Relaxed structures: Sc2CF2

Sheets with different numbers of (0001) layers were taken from layered Sc2CF2, stacked as in the bulk. Indices refer to the conventional cell of the ordered crystal (P-3m1). Each sheet stands free in vacuum, and its atoms and in-plane lattice relaxed.

Sc2CF2 (P-3m1), relaxed in vdW-DF3-opt1 (Quantum ESPRESSO):
{"group": "P-3m1", "cell": {"a": 3.276, "c": 6.6}, "sites": [["C", "1a", 0, 0, 0], ["F", "2d", "1/3", "2/3", 0.6436], ["Sc", "2d", "1/3", "2/3", 0.1905]]}

A sheet of Sc2CF2 (P-3m1), 1 layer, relaxed in HSE06+D3 (VASP):
5
Lattice="3.2622 0 0 -1.6311 2.8252 0 0 0 17.7451" pbc="T T F"
F 1.631 0.942 6.478
Sc 0 1.883 7.614
C 0 0 8.873
Sc 1.631 0.942 10.131
F 0 1.883 11.267

A sheet of Sc2CF2 (P-3m1), 1 layer, relaxed in rVV10 (our DFT code):
5
Lattice="3.2848 0 0 -1.6424 2.8447 0 0 0 17.7451" pbc="T T F"
F 1.642 0.948 6.457
Sc 0 1.896 7.6
C 0 0 8.873
Sc 1.642 0.948 10.145
F 0 1.896 11.289

A sheet of Sc2CF2 (P-3m1), 1 layer, relaxed in r2SCAN+D3(BJ) (our DFT code):
5
Lattice="3.2569 0 0 -1.6285 2.8206 0 0 0 17.7451" pbc="T T F"
F 1.628 0.94 6.48
Sc 0 1.88 7.609
C 0 0 8.873
Sc 1.628 0.94 10.136
F 0 1.88 11.265

A sheet of Sc2CF2 (P-3m1), 1 layer, relaxed in vdW-DF3-opt1 (Quantum ESPRESSO):
5
Lattice="3.2448 0 0 -1.6224 2.8101 0 0 0 17.7451" pbc="T T F"
F 1.622 0.937 6.484
Sc 0 1.873 7.61
C 0 0 8.873
Sc 1.622 0.937 10.135
F 0 1.873 11.261

A sheet of Sc2CF2 (P-3m1), 2 layers, relaxed in HSE06+D3 (VASP):
10
Lattice="3.2691 0 0 -1.6346 2.8312 0 0 0 24.3588" pbc="T T F"
F 1.635 0.944 6.348
Sc 0 1.887 7.483
C 0 0 8.74
Sc 1.635 0.944 9.996
F 0 1.887 11.117
F 1.635 0.944 13.242
Sc 0 1.887 14.363
C 0 0 15.619
Sc 1.635 0.944 16.876
F 0 1.887 18.011

A sheet of Sc2CF2 (P-3m1), 2 layers, relaxed in rVV10 (our DFT code):
10
Lattice="3.2991 0 0 -1.6496 2.8571 0 0 0 24.3588" pbc="T T F"
F 1.65 0.952 6.42
Sc 0 1.905 7.558
C 0 0 8.828
Sc 1.65 0.952 10.099
F 0 1.905 11.216
F 1.65 0.952 13.143
Sc 0 1.905 14.26
C 0 0 15.531
Sc 1.65 0.952 16.801
F 0 1.905 17.939

A sheet of Sc2CF2 (P-3m1), 2 layers, relaxed in r2SCAN+D3(BJ) (our DFT code):
10
Lattice="3.2715 0 0 -1.6358 2.8332 0 0 0 24.3588" pbc="T T F"
F 1.636 0.944 6.499
Sc 0 1.889 7.623
C 0 0 8.884
Sc 1.636 0.944 10.145
F 0 1.889 11.243
F 1.636 0.944 13.116
Sc 0 1.889 14.214
C 0 0 15.475
Sc 1.636 0.944 16.736
F 0 1.889 17.86

A sheet of Sc2CF2 (P-3m1), 2 layers, relaxed in vdW-DF3-opt1 (Quantum ESPRESSO):
10
Lattice="3.257 0 0 -1.6285 2.8207 0 0 0 24.3588" pbc="T T F"
F 1.629 0.94 6.455
Sc 0 1.88 7.577
C 0 0 8.837
Sc 1.629 0.94 10.098
F 0 1.88 11.203
F 1.629 0.94 13.156
Sc 0 1.88 14.261
C 0 0 15.522
Sc 1.629 0.94 16.782
F 0 1.88 17.904

A sheet of Sc2CF2 (P-3m1), 4 layers, relaxed in HSE06+D3 (VASP):
20
Lattice="3.2732 0 0 -1.6366 2.8347 0 0 0 37.5861" pbc="T T F"
F 1.637 0.945 6.13
Sc 0 1.89 7.263
C 0 0 8.519
Sc 1.637 0.945 9.775
F 0 1.89 10.893
F 1.637 0.945 13.003
Sc 0 1.89 14.12
C 0 0 15.376
Sc 1.637 0.945 16.631
F 0 1.89 17.748
F 1.637 0.945 19.838
Sc 0 1.89 20.955
C 0 0 22.21
Sc 1.637 0.945 23.466
F 0 1.89 24.583
F 1.637 0.945 26.693
Sc 0 1.89 27.811
C 0 0 29.067
Sc 1.637 0.945 30.323
F 0 1.89 31.456

A sheet of Sc2CF2 (P-3m1), 4 layers, relaxed in rVV10 (our DFT code):
20
Lattice="3.3083 0 0 -1.6542 2.8651 0 0 0 37.5861" pbc="T T F"
F 1.654 0.955 6.396
Sc 0 1.91 7.53
C 0 0 8.799
Sc 1.654 0.955 10.068
F 0 1.91 11.18
F 1.654 0.955 13.083
Sc 0 1.91 14.194
C 0 0 15.463
Sc 1.654 0.955 16.732
F 0 1.91 17.844
F 1.654 0.955 19.742
Sc 0 1.91 20.854
C 0 0 22.123
Sc 1.654 0.955 23.392
F 0 1.91 24.503
F 1.654 0.955 26.406
Sc 0 1.91 27.518
C 0 0 28.787
Sc 1.654 0.955 30.056
F 0 1.91 31.191

A sheet of Sc2CF2 (P-3m1), 4 layers, relaxed in r2SCAN+D3(BJ) (our DFT code):
20
Lattice="3.2819 0 0 -1.641 2.8422 0 0 0 37.5861" pbc="T T F"
F 1.641 0.947 6.608
Sc 0 1.895 7.729
C 0 0 8.988
Sc 1.641 0.947 10.247
F 0 1.895 11.339
F 1.641 0.947 13.176
Sc 0 1.895 14.268
C 0 0 15.527
Sc 1.641 0.947 16.786
F 0 1.895 17.877
F 1.641 0.947 19.709
Sc 0 1.895 20.801
C 0 0 22.059
Sc 1.641 0.947 23.318
F 0 1.895 24.41
F 1.641 0.947 26.247
Sc 0 1.895 27.339
C 0 0 28.598
Sc 1.641 0.947 29.857
F 0 1.895 30.978

A sheet of Sc2CF2 (P-3m1), 4 layers, relaxed in vdW-DF3-opt1 (Quantum ESPRESSO):
20
Lattice="3.2657 0 0 -1.6328 2.8281 0 0 0 37.5861" pbc="T T F"
F 1.633 0.943 6.439
Sc 0 1.885 7.558
C 0 0 8.817
Sc 1.633 0.943 10.076
F 0 1.885 11.177
F 1.633 0.943 13.108
Sc 0 1.885 14.209
C 0 0 15.468
Sc 1.633 0.943 16.728
F 0 1.885 17.828
F 1.633 0.943 19.758
Sc 0 1.885 20.859
C 0 0 22.118
Sc 1.633 0.943 23.377
F 0 1.885 24.478
F 1.633 0.943 26.409
Sc 0 1.885 27.51
C 0 0 28.769
Sc 1.633 0.943 30.028
F 0 1.885 31.147
